Trigonal LaInOTe from first principles

This crystal was derived from LaInSTe (R3m; itself made from InTe by substitution) by replacing S by O.

Method
The geometry is from PBEsol (VASP, 520 eV cutoff) under symmetry constraints. Values from the machine-learned potential MACE-MPA-0 follow a separate relaxation.

Computing times, on virtual CPUs of a shared server
Method | k-points | One run
PBEsol (VASP) | 8×8×8 | 3.3 min on 1 CPU
MACE-MPA-0 | n/a | under 1 s on 1 CPU
One run is the wall time to compute the 4-atom cell from scratch, at fixed geometry with those k-points, plus any analysis of its bands, orbitals and charges, which differs between methods.

Spin-orbit coupling is left out of the properties listed below, though the crystal holds Te. In PBEsol, the conduction edge lies off the points of symmetry and was only roughly located, which at times puts the electron mass 10% or more off.

Structure
The crystal is trigonal (R3m). Its primitive cell in POSCAR format:
LaInOTe
1.0
-4.0299 0 0
2.015 -3.49 0
2.015 1.1633 7.2647
O In Te La
1 1 1 1
Direct
0.4171 0.2086 0.6257
0.008 0.004 0.012
0.5049 0.7525 0.2574
0.0699 0.535 0.6049

La has 3 O at 2.33 Å; In has 3 Te at 2.93 Å.

Stability
At 0 K, MACE-MPA-0 finds no imaginary vibration in a supercell of 16 atoms.

Properties
Property | PBEsol | MACE-MPA-0
Band gap (eV) | 0.82 | n/a
Formation energy (eV/atom) | −1.730 | −1.821
Volume per atom (Å³) | 25.54 | 27.05
Bulk modulus (GPa) | n/a | 54
Harmonic-mean electron mass (m_e) | 0.366 | n/a
Harmonic-mean hole mass (m_e) | 0.39 | n/a

In PBEsol the gap is indirect; the valence edge is mainly Te p and O p; the conduction edge is mainly In p and La d.